TiB12C2 (R-3m)

This crystal was derived from BeB12C2 (R-3m) by replacing Be by Ti.

Method
We optimised the atoms and lattice with plane-wave PBEsol in GPAW, keeping the symmetry. For comparison we relaxed it with the machine-learned potential PET-OMAD-S.

Computing times, on virtual CPUs of a shared server
Method | k-points | One run
PBEsol (GPAW) | 8×8×8 | 4.2 min on 2 CPUs
PET-OMAD-S | n/a | under 1 s on 1 CPU
One run is the wall time to compute the 15-atom cell from scratch, at fixed geometry with those k-points, plus any analysis of its bands, orbitals and charges, which differs between methods.

A machine-learned potential finds that this structure, once disturbed, distorts and gains at least 71 meV per atom. The density of states is a broadened average over interpolated bands, and can be 20% or more from the value at the Fermi level itself. The formation energy's elemental references include diamond-cubic C.

Properties
Formation energy (eV/atom): PBEsol gives −0.056, PET-OMAD-S gives −0.068
Volume per atom (Å³): PBEsol gives 7.60, PET-OMAD-S gives 7.65
Bulk modulus (GPa): PET-OMAD-S gives 209
Density of states within 0.4 eV of E_F (states/eV per atom): PBEsol gives 0.25

It has no band gap in PBEsol.

Stability
At 0 K, PET-OMAD-S finds it unstable, with imaginary vibration at the zone centre (down to 162i cm⁻¹).

Structure
Trigonal, R-3m (No. 166, hexagonal axes), with a = 5.551 Å, c = 12.820 Å
Ti 3b (0, 0, 1/2)
B 18h (0.1717, 0.3434, 0.0201), 18h (0.2189, 0.1094, 0.1124)
C 6c (0, 0, 0.3493)